Computed properties of CdPb7Te8 (R3m)

This crystal was derived from CdHg7Te8 (R3m; itself made from HgTe by substitution) by replacing Hg by Pb.

Method
The geometry is from r2SCAN (VASP, 450 eV cutoff) under symmetry constraints. Single-point runs followed with the hybrid HSE06 (VASP). Values from PBEsol (VASP) follow a separate relaxation.

Computing times, on virtual CPUs of a shared Intel Xeon server
Method | k-points | One run
r2SCAN (VASP) | 8×8×8 | 36 min on 16 CPUs
PBEsol (VASP) | 8×8×8 | 6.9 min on 16 CPUs
HSE06 (VASP) | 4×4×4 | 2 h on 16 CPUs
One run is the wall time to compute the 16-atom cell from scratch, at fixed geometry with those k-points, plus any analysis of its bands, orbitals and charges, which differs between methods.

The cell's proportions changed by 34% as it relaxed. A machine-learned potential finds that this structure, once disturbed, distorts and gains at least 102 meV per atom. Spin-orbit coupling is left out of the properties listed below, though the crystal holds Pb and Te.

Structure
The crystal is trigonal (R3m). Its primitive cell in fractional coordinates:
a, b, c = 4.519, 4.519, 40.436 Å; α, β, γ = 93.2°, 90°, 60°
Cd 0.376 0.248 0.872
Te 0.035 0.9301 0.8951
Te 0.4007 0.1985 0.7978
Te 0.777 0.446 0.669
Te 0.1533 0.6935 0.5402
Te 0.5295 0.9409 0.4114
Te 0.9058 0.1884 0.2825
Te 0.2821 0.4358 0.1537
Te 0.6583 0.6834 0.0251
Pb 0.0049 0.9903 0.9854
Pb 0.7471 0.5057 0.7586
Pb 0.1235 0.753 0.6295
Pb 0.4998 0.0004 0.5007
Pb 0.8761 0.2479 0.3718
Pb 0.2523 0.4953 0.243
Pb 0.6286 0.7428 0.1142

Stability
At 0 K, the machine-learned potential MACE-MPA-0 finds a vibration that is very soft or unstable.

Properties
Method | Band gap (eV) | Formation energy (eV/atom) | Volume per atom (Å³) | Harmonic-mean electron mass (m_e)
r2SCAN | 0.53 | −0.340 | 44.60 | 0.536
HSE06 | 0.77 | n/a | n/a | n/a
PBEsol | 0.25 | −0.161 | 42.63 | n/a

In r2SCAN the gap is indirect; the valence edge is mainly Te p.